Relaxed structures: PbSi5C6

In PbSi5C6, one Si atom in 15 (site 3 of 5) was replaced by B, Al or Sb. All runs used one cell of 36 atoms, in which the atoms and the lattice relaxed.

B substituting for Si (site 3 of 5) in PbSi5C6 (P3m1), 1 in 15, spin-polarized, relaxed in PBE (VASP):
{"group": "P31m", "cell": {"a": 5.484, "c": 15.854}, "sites": [["B", "1a", 0, 0, 0.8255], ["C", "1a", 0, 0, 0.316], ["C", "1a", 0, 0, 0.9357], ["C", "2b", "1/3", "2/3", 0.3148], ["C", "2b", "1/3", "2/3", 0.9446], ["C", "3c", 0, 0.3289, 0.0968], ["C", "3c", 0, 0.335, 0.6308], ["C", "3c", 0, 0.6667, 0.4711], ["C", "3c", 0, 0.6869, 0.7902], ["Pb", "1a", 0, 0, 0.1717], ["Pb", "2b", "1/3", "2/3", 0.1684], ["Si", "2b", "1/3", "2/3", 0.8239], ["Si", "3c", 0, 0.328, 0.9777], ["Si", "3c", 0, 0.3339, 0.5122], ["Si", "3c", 0, 0.6661, 0.3526], ["Si", "3c", 0, 0.6709, 0.6717]]}

Al substituting for Si (site 3 of 5) in PbSi5C6 (P3m1), 1 in 15, spin-polarized, relaxed in PBE (VASP):
{"group": "P31m", "cell": {"a": 5.533, "c": 15.988}, "sites": [["Al", "1a", 0, 0, 0.8239], ["C", "1a", 0, 0, 0.315], ["C", "1a", 0, 0, 0.9511], ["C", "2b", "1/3", "2/3", 0.3162], ["C", "2b", "1/3", "2/3", 0.9448], ["C", "3c", 0, 0.332, 0.6282], ["C", "3c", 0, 0.3376, 0.1001], ["C", "3c", 0, 0.6504, 0.7853], ["C", "3c", 0, 0.6666, 0.47], ["Pb", "1a", 0, 0, 0.1689], ["Pb", "2b", "1/3", "2/3", 0.1721], ["Si", "2b", "1/3", "2/3", 0.8229], ["Si", "3c", 0, 0.3324, 0.9818], ["Si", "3c", 0, 0.3326, 0.5104], ["Si", "3c", 0, 0.6643, 0.6686], ["Si", "3c", 0, 0.6671, 0.3523]]}

Sb substituting for Si (site 3 of 5) in PbSi5C6 (P3m1), 1 in 15, relaxed in PBE (VASP):
{"group": "P31m", "cell": {"a": 5.581, "c": 15.993}, "sites": [["C", "1a", 0, 0, 0.3155], ["C", "1a", 0, 0, 0.9561], ["C", "2b", "1/3", "2/3", 0.316], ["C", "2b", "1/3", "2/3", 0.9458], ["C", "3c", 0, 0.3311, 0.6277], ["C", "3c", 0, 0.3371, 0.102], ["C", "3c", 0, 0.6337, 0.7832], ["C", "3c", 0, 0.6663, 0.4698], ["Pb", "1a", 0, 0, 0.1674], ["Pb", "2b", "1/3", "2/3", 0.1703], ["Sb", "1a", 0, 0, 0.8242], ["Si", "2b", "1/3", "2/3", 0.8271], ["Si", "3c", 0, 0.3324, 0.508], ["Si", "3c", 0, 0.3391, 0.9877], ["Si", "3c", 0, 0.6619, 0.6644], ["Si", "3c", 0, 0.6671, 0.3504]]}
